Computed properties of Sn3Se2Te4 (P-6m2)

Sn3Se2Te4 was built from Mo3Se2Te4 (P-6m2) by replacing Mo by Sn.

Our DFT code relaxed the cell in r2SCAN+rVV10, with our DFT code's soft PAW datasets, plane waves to 500 eV, Gaussian smearing of 0.1 eV. A copy was also relaxed with rVV10 (our DFT code).

Computing times, on virtual CPUs of a shared AMD EPYC server
Method | k-points | One run
r2SCAN+rVV10 (our DFT code) | 11×11×2 | 2.1 min on 1 CPU
r2SCAN+rVV10 (VASP) | 11×11×2 | not given
rVV10 (our DFT code) | 11×11×2 | 91 s on 1 CPU
HSE06 (our DFT code) | 10×10×2 | 96 s on 8 CPUs
One run is the wall time to compute the 9-atom cell from scratch, at fixed geometry with those k-points, plus any analysis of its bands, orbitals and charges, which differs between methods.

The cell's proportions changed by 37% as it relaxed. A machine-learned potential finds that this structure, once disturbed, distorts and gains at least 75 meV per atom. The density of states is a broadened average over interpolated bands, and can be 20% or more from the value at the Fermi level itself.

The crystal is hexagonal (P-6m2). Its primitive cell in extended XYZ format, in Å:
9
Lattice="4.0844 0 0 -2.0422 3.5372 0 0 0 18.7648" pbc="T T T"
Se 0 2.358 1.723
Se 0 2.358 17.042
Sn 0 0 0
Sn 0 2.358 5.949
Sn 0 2.358 12.815
Te 0 0 4.153
Te 0 0 14.612
Te 0 0 7.992
Te 0 0 10.773

Property | r2SCAN+rVV10 | rVV10
Formation energy (eV/atom) | −0.045 | −0.048
Volume per atom (Å³) | 30.12 | 32.30
Density of states at E_F (states/eV per atom) | 0.45 | 0.52

It has no band gap in r2SCAN+rVV10, and the states at the Fermi level are mainly Te p and Se p. It has none in HSE06 either.